Relaxed structures: CrGeO4

Films of CrGeO4 were cut with (100) or (110) faces. Each has the bulk's composition, and bare surfaces. Indices refer to the conventional cell of the ordered crystal (I41md). The in-plane lattice was held at the bulk's, and all atoms relaxed.

The (100) surface of CrGeO4 (I41md), 9.3 Å film, spin-polarized, relaxed in r2SCAN:
36
Lattice="6.2103 0 0 0 5.827 0 0 0 21.6601" pbc="T T F"
O 0 1.475 6.505
O 0 4.334 6.554
Cr 0 2.892 7.411
O 1.907 0.052 7.547
O 4.304 0.052 7.547
O 1.937 2.852 7.469
O 4.274 2.852 7.469
Ge 0 0.022 7.793
Ge 3.105 1.46 7.832
Cr 3.105 4.349 7.775
O 0 1.496 8.91
O 0 4.39 8.924
O 3.105 1.497 9.617
O 3.105 4.343 9.595
O 1.221 0 10.83
O 4.989 0 10.83
Cr 0 1.475 10.83
Ge 3.105 2.921 10.83
O 1.231 2.954 10.83
O 4.98 2.954 10.83
Ge 0 4.371 10.83
Cr 3.105 5.809 10.83
O 3.105 1.497 12.043
O 3.105 4.343 12.065
O 0 1.496 12.75
O 0 4.39 12.737
Ge 3.105 1.46 13.828
Ge 0 0.022 13.867
Cr 3.105 4.349 13.885
O 1.907 0.052 14.113
O 4.304 0.052 14.113
Cr 0 2.892 14.249
O 1.937 2.852 14.191
O 4.274 2.852 14.191
O 0 4.334 15.106
O 0 1.475 15.155

The (100) surface of CrGeO4 (I41md), 9.3 Å film, spin-polarized, relaxed in PBEsol:
36
Lattice="6.2149 0 0 0 5.8199 0 0 0 21.6601" pbc="T T F"
O 0 1.477 6.507
O 0 4.324 6.54
O 1.924 0.03 7.531
O 4.291 0.03 7.531
Cr 0 2.897 7.451
O 1.937 2.88 7.501
O 4.278 2.88 7.501
Ge 0 0.018 7.758
Ge 3.107 1.454 7.819
Cr 3.107 4.343 7.805
O 0 1.491 8.921
O 0 4.377 8.92
O 3.107 1.479 9.616
O 3.107 4.355 9.596
O 1.225 0.01 10.83
O 4.99 0.01 10.83
Cr 0 1.465 10.83
O 1.231 2.939 10.83
Ge 3.107 2.905 10.83
O 4.984 2.939 10.83
Ge 0 4.372 10.83
Cr 3.107 5.807 10.83
O 3.107 1.479 12.045
O 3.107 4.355 12.064
O 0 1.491 12.739
O 0 4.377 12.74
Ge 3.107 1.454 13.841
Ge 0 0.018 13.902
Cr 3.107 4.343 13.855
O 1.924 0.03 14.129
O 4.291 0.03 14.129
Cr 0 2.897 14.209
O 1.937 2.88 14.159
O 4.278 2.88 14.159
O 0 4.324 15.12
O 0 1.477 15.153

The (110) surface of CrGeO4 (I41md), 8.8 Å film, spin-polarized, relaxed in r2SCAN:
24
Lattice="5.27 0.0048 0 -2.0529 4.8536 0 0 0 21.321" pbc="T T F"
O 2.167 2.114 6.409
O -1.478 4.486 6.45
Ge 0.901 1.169 7.419
Cr 2.555 3.556 7.381
O 4.482 0.556 8.103
O 0.813 2.938 8.104
O 1.934 0.504 8.743
O 3.501 2.888 8.688
Ge 3.49 1.152 9.576
Cr -0.181 3.594 9.564
O -0.259 1.886 10.363
O 1.401 4.342 10.39
O 2.428 1.915 10.931
O -1.285 4.313 10.958
Ge 2.463 3.579 11.745
Cr 0.846 1.167 11.757
O 4.528 0.461 12.633
O 0.907 2.931 12.578
O 1.839 0.512 13.217
O 3.456 2.982 13.218
Cr 3.581 1.129 13.94
Ge -0.126 3.596 13.902
O -0.451 2.059 14.871
O 1.14 4.541 14.912

The (110) surface of CrGeO4 (I41md), 8.8 Å film, spin-polarized, relaxed in PBEsol:
24
Lattice="5.2707 0.0001 0 -2.0576 4.8525 0 0 0 21.321" pbc="T T F"
O 2.177 2.126 6.412
O -1.491 4.463 6.447
Ge 0.9 1.168 7.406
Cr 2.551 3.557 7.397
O 4.469 0.549 8.084
O 0.825 2.949 8.12
O 1.926 0.492 8.745
O 3.515 2.902 8.693
Ge 3.493 1.142 9.574
Cr -0.185 3.59 9.556
O -0.26 1.89 10.366
O 1.382 4.323 10.387
O 2.411 1.897 10.934
O -1.289 4.316 10.955
Ge 2.465 3.568 11.747
Cr 0.844 1.164 11.765
O 4.543 0.475 12.628
O 0.897 2.918 12.576
O 1.854 0.523 13.201
O 3.44 2.975 13.237
Cr 3.58 1.131 13.924
Ge -0.129 3.594 13.915
O -0.462 2.036 14.874
O 1.148 4.552 14.909
